Triclinic Na4MoN2SO from first principles

Na4MoN2SO was built from Na4MoN2O2 (P-1) by replacing 50% of the O by S in an ordered pattern.

We optimised the atoms and lattice with plane-wave HSE06 in VASP. For comparison we relaxed it with r2SCAN (VASP) and the machine-learned potential PET-MAD-S 1.6.

Computing times, on virtual CPUs of a shared Intel Xeon server
Method | k-points | One run
HSE06 (VASP) | 2×2×2 | 9 min on 16 CPUs
r2SCAN (VASP) | 4×4×3 | 5.4 min on 6 CPUs
PET-MAD-S 1.6 | n/a | under 1 s on 1 CPU
One run is the wall time to compute the 18-atom cell from scratch, at fixed geometry with those k-points, plus any analysis of its bands, orbitals and charges, which differs between methods. Semilocal runs correct the energies, forces and stresses of HSE06 (VASP) for a coarse k-mesh, and a single run's time leaves them out.

An atom moved by 0.8 Å as the cell relaxed, so its bonds may not be those that it was built with. The formation energy's elemental references include the S8 molecule. The HSE06 k-mesh is coarse, which can put its gap about 0.1 eV off.

Property | HSE06 | r2SCAN | PET-MAD-S 1.6
Band gap (eV) | 3.26 | 2.39 | n/a
Formation energy (eV/atom) | −0.929 | −1.084 | n/a
Volume per atom (Å³) | 17.68 | 17.38 | 17.46
Bulk modulus (GPa) | n/a | n/a | 36

In HSE06 the gap is indirect; the valence edge is mainly N p.

At 0 K, PET-MAD-S 1.6 finds no imaginary vibration at the zone centre.

The crystal is triclinic (P1). Its primitive cell in extended XYZ format, in Å:
18
Lattice="6.1544 0.2255 0.0288 2.442 5.8781 0.1913 3.0079 0.4943 8.9601" pbc="T T T"
N 5.412 5.727 5.546
N 5.964 0.49 3.383
N 4.214 2.734 3.405
N 7.207 3.504 5.791
O 4.544 3.449 7.164
O 4.522 1.196 0.801
S 7.096 3.157 1.741
S 7.104 5.525 8.443
Na 8.112 1.88 4.142
Na 9.39 4.648 5.173
Na 3.254 4.469 2.062
Na 8.624 2.898 7.96
Na 5.491 2.169 8.948
Na 9.946 5.591 8.844
Na 4.895 1.591 5.478
Na 6.522 4.799 3.716
Mo 6.01 4.487 6.626
Mo 5.294 1.79 2.387